Relaxed structures: Sc2Cu2Sn

Films of Sc2Cu2Sn were cut with (100) or (110) faces. Each has the bulk's composition, and bare surfaces. Indices refer to the conventional cell of the ordered crystal (Cmmm). The in-plane lattice was held at the bulk's, and all atoms relaxed.

The (100) surface of Sc2Cu2Sn (Cmmm), 8.3 Å film, relaxed in r2SCAN:
20
Lattice="13.1628 0 0 0 3.2977 0 0 0 19.2187" pbc="T T F"
Sn 0 1.649 6.509
Cu 2.599 1.649 6.516
Cu 10.563 1.649 6.516
Sc 4.842 0 6.624
Sc 8.321 0 6.624
Sc 1.744 0 8.604
Sc 11.419 0 8.604
Cu 3.921 1.649 8.557
Sn 6.581 1.649 8.553
Cu 9.242 1.649 8.557
Sc 4.838 0 10.615
Sc 8.325 0 10.615
Sn 0 1.649 10.666
Cu 2.661 1.649 10.662
Cu 10.502 1.649 10.662
Sc 1.739 0 12.595
Sc 11.423 0 12.595
Cu 3.982 1.649 12.702
Sn 6.581 1.649 12.709
Cu 9.181 1.649 12.702

The (100) surface of Sc2Cu2Sn (Cmmm), 8.3 Å film, relaxed in PBEsol:
20
Lattice="13.1082 0 0 0 3.2544 0 0 0 19.2187" pbc="T T F"
Cu 2.594 1.627 6.534
Cu 10.515 1.627 6.534
Sn 0 1.627 6.558
Sc 4.831 0 6.657
Sc 8.277 0 6.657
Sc 1.746 0 8.593
Sc 11.362 0 8.593
Cu 3.914 1.627 8.57
Sn 6.554 1.627 8.583
Cu 9.195 1.627 8.57
Sc 4.808 0 10.626
Sc 8.3 0 10.626
Sn 0 1.627 10.636
Cu 2.641 1.627 10.649
Cu 10.468 1.627 10.649
Sc 1.723 0 12.561
Sc 11.385 0 12.561
Cu 3.961 1.627 12.685
Sn 6.554 1.627 12.661
Cu 9.148 1.627 12.685

The (100) surface of Sc2Cu2Sn (Cmmm), 8.3 Å film, relaxed in r2SCAN+SOC:
20
Lattice="13.1589 0 0 0 3.2976 0 0 0 19.2187" pbc="T T F"
Sn 0 1.649 6.518
Cu 2.599 1.649 6.517
Cu 10.56 1.649 6.517
Sc 4.841 0 6.626
Sc 8.318 0 6.626
Sc 1.744 0 8.604
Sc 11.415 0 8.604
Cu 3.92 1.649 8.557
Sn 6.579 1.649 8.554
Cu 9.239 1.649 8.557
Sc 4.836 0 10.615
Sc 8.323 0 10.615
Sn 0 1.649 10.665
Cu 2.66 1.649 10.662
Cu 10.499 1.649 10.662
Sc 1.738 0 12.592
Sc 11.421 0 12.592
Cu 3.981 1.649 12.702
Sn 6.579 1.649 12.701
Cu 9.178 1.649 12.702

The (110) surface of Sc2Cu2Sn (Cmmm), 11.9 Å film, relaxed in r2SCAN:
15
Lattice="3.2977 0 0 0 6.9058 0 0 0 23.8132" pbc="T T F"
Sc 0 5.415 6.797
Cu 1.649 3.27 7.141
Sn 1.649 0.75 7.835
Cu 1.649 5.04 8.814
Sc 0 2.908 9.378
Sc 0 6.515 10.445
Cu 1.649 4.401 11.136
Sn 1.649 1.884 11.907
Cu 1.649 6.272 12.677
Sc 0 4.159 13.369
Sc 0 0.86 14.435
Cu 1.649 5.634 14.999
Sn 1.649 3.018 15.978
Cu 1.649 0.498 16.672
Sc 0 5.258 17.016

The (110) surface of Sc2Cu2Sn (Cmmm), 11.9 Å film, relaxed in PBEsol:
15
Lattice="3.2544 0 0 0 6.8741 0 0 0 23.8132" pbc="T T F"
Sc 0 5.372 6.81
Cu 1.627 3.238 7.179
Sn 1.627 0.733 7.862
Cu 1.627 5.023 8.827
Sc 0 2.892 9.395
Sc 0 6.494 10.459
Cu 1.627 4.38 11.139
Sn 1.627 1.875 11.907
Cu 1.627 6.245 12.674
Sc 0 4.13 13.355
Sc 0 0.858 14.418
Cu 1.627 5.602 14.986
Sn 1.627 3.017 15.951
Cu 1.627 0.512 16.634
Sc 0 5.253 17.003

The (110) surface of Sc2Cu2Sn (Cmmm), 11.9 Å film, relaxed in r2SCAN+SOC:
15
Lattice="3.2976 0 0 0 6.904 0 0 0 23.8132" pbc="T T F"
Sc 0 5.416 6.797
Cu 1.649 3.269 7.141
Sn 1.649 0.75 7.837
Cu 1.649 5.039 8.813
Sc 0 2.908 9.379
Sc 0 6.515 10.444
Cu 1.649 4.4 11.137
Sn 1.649 1.883 11.907
Cu 1.649 6.27 12.677
Sc 0 4.156 13.369
Sc 0 0.859 14.434
Cu 1.649 5.632 15
Sn 1.649 3.016 15.977
Cu 1.649 0.498 16.672
Sc 0 5.255 17.017
